Cd2InSn (P21/m)

Cd2InSn was modelled from Ag2InSn (P21/m; itself made from Ag3Sn by substitution) by replacing Ag by Cd.

Our DFT code relaxed the cell in PBEsol, with our DFT code's soft PAW datasets, plane waves to 420 eV, Gaussian smearing of 0.1 eV. A copy was also relaxed with the hybrid HSE06 (our DFT code), the machine-learned potential MACE-MPA-0 and r2SCAN (VASP).

Computing times, on virtual CPUs of a shared AMD EPYC server
Method | k-points | One run
PBEsol (our DFT code) | 6×7×6 | 66 s on 1 CPU
rMS-RPBEl (VASP) | 6×7×6 | not given
r2SCAN (VASP) | 6×7×6 | not given
HSE06 (our DFT code) | 5×6×5 | 1.9 min on 6 CPUs
MACE-MPA-0 | n/a | under 1 s on 1 CPU
One run is the wall time to compute the 8-atom cell from scratch, at fixed geometry with those k-points, plus any analysis of its bands, orbitals and charges, which differs between methods.

An atom moved by 0.8 Å as the cell relaxed, so its bonds may not be those that it was built with. A machine-learned potential finds that this structure, once disturbed, distorts and gains at least 10 meV per atom. HSE06 tends to make a metal's bands too wide and its moments too large, so a GGA is often nearer to measurement. The density of states is a broadened average over interpolated bands, and can be 20% or more from the value at the Fermi level itself.

data_Cd2InSn
_symmetry_space_group_name_H-M 'P21/m'
_symmetry_Int_Tables_number 11
_cell_length_a 6.028
_cell_length_b 5.38
_cell_length_c 6.063
_cell_angle_alpha 90
_cell_angle_beta 102.3
_cell_angle_gamma 90
loop_
_atom_site_label
_atom_site_fract_x
_atom_site_fract_y
_atom_site_fract_z
Cd1 0.2147 0.25 0.3458
Cd2 0.1384 0.75 0.0699
In1 0.3588 0.25 0.8726
Sn1 0.723 0.25 0.4124

Method | Formation energy (eV/atom) | Volume per atom (Å³) | Bulk modulus (GPa) | Density of states within 0.4 eV of E_F (states/eV per atom)
PBEsol | 0.040 | 24.01 | n/a | 0.43
HSE06 | 0.068 | 25.22 | n/a | 0.38
MACE-MPA-0 | 0.037 | 26.00 | 36 | n/a
r2SCAN | 0.079 | 24.84 | n/a | 0.42

It has no band gap in PBEsol, and the states at the Fermi level are mainly Sn p and In p. It has none in HSE06 either.

At 0 K, PBEsol finds no imaginary vibration at the zone centre. In PBEsol it is unstable against its elements.